Relaxed structures: SrZrO3

A uniaxial stress strained SrZrO3 along [010]. Positive strain is tensile. The atoms and the rest of the lattice relaxed, so that the only stress is the imposed one.

SrZrO3 (Pnma), -1% uniaxial strain along [010], relaxed in r2SCAN (VASP):
{"group": "Pnma", "cell": {"a": 5.856, "b": 8.136, "c": 5.818}, "sites": [["O", "4c", 0.0187, 0.75, 0.0771], ["O", "8d", 0.2174, 0.5402, 0.7174], ["Sr", "4c", 0.03, 0.25, 0.4933], ["Zr", "4a", 0, 0, 0]]}

SrZrO3 (Pnma), -1% uniaxial strain along [010], relaxed in PBEsol (Quantum ESPRESSO):
{"group": "Pnma", "cell": {"a": 5.827, "b": 8.081, "c": 5.775}, "sites": [["O", "4c", 0.0212, 0.75, 0.0813], ["O", "8d", 0.2159, 0.5425, 0.7159], ["Sr", "4c", 0.033, 0.25, 0.4921], ["Zr", "4a", 0, 0, 0]]}

SrZrO3 (Pnma), -2% uniaxial strain along [010], relaxed in r2SCAN (VASP):
{"group": "Pnma", "cell": {"a": 5.867, "b": 8.054, "c": 5.835}, "sites": [["O", "4c", 0.0193, 0.75, 0.0807], ["O", "8d", 0.2198, 0.5416, 0.7198], ["Sr", "4c", 0.0297, 0.25, 0.4931], ["Zr", "4a", 0, 0, 0]]}

SrZrO3 (Pnma), -2% uniaxial strain along [010], relaxed in PBEsol (Quantum ESPRESSO):
{"group": "Pnma", "cell": {"a": 5.838, "b": 7.999, "c": 5.792}, "sites": [["O", "4c", 0.022, 0.75, 0.0848], ["O", "8d", 0.218, 0.5438, 0.7181], ["Sr", "4c", 0.0328, 0.25, 0.492], ["Zr", "4a", 0, 0, 0]]}

SrZrO3 (Pnma), -3% uniaxial strain along [010], relaxed in r2SCAN (VASP):
{"group": "Pnma", "cell": {"a": 5.878, "b": 7.972, "c": 5.852}, "sites": [["O", "4c", 0.0199, 0.75, 0.0842], ["O", "8d", 0.2219, 0.5427, 0.7221], ["Sr", "4c", 0.0291, 0.25, 0.4931], ["Zr", "4a", 0, 0, 0]]}

SrZrO3 (Pnma), -3% uniaxial strain along [010], relaxed in PBEsol (Quantum ESPRESSO):
{"group": "Pnma", "cell": {"a": 5.849, "b": 7.918, "c": 5.81}, "sites": [["O", "4c", 0.0228, 0.75, 0.0884], ["O", "8d", 0.2198, 0.5449, 0.7201], ["Sr", "4c", 0.0325, 0.25, 0.492], ["Zr", "4a", 0, 0, 0]]}

SrZrO3 (Pnma), -3% uniaxial strain along [010], other dimensions held, relaxed in r2SCAN (VASP):
{"group": "Pnma", "cell": {"a": 5.844, "b": 7.972, "c": 5.801}, "sites": [["O", "4c", 0.0204, 0.75, 0.0838], ["O", "8d", 0.2194, 0.5428, 0.7194], ["Sr", "4c", 0.0309, 0.25, 0.4929], ["Zr", "4a", 0, 0, 0]]}

SrZrO3 (Pnma), -3% uniaxial strain along [010], other dimensions held, relaxed in PBEsol (Quantum ESPRESSO):
{"group": "Pnma", "cell": {"a": 5.816, "b": 7.918, "c": 5.758}, "sites": [["O", "4c", 0.0232, 0.75, 0.0882], ["O", "8d", 0.2175, 0.5451, 0.7175], ["Sr", "4c", 0.0341, 0.25, 0.4917], ["Zr", "4a", 0, 0, 0]]}
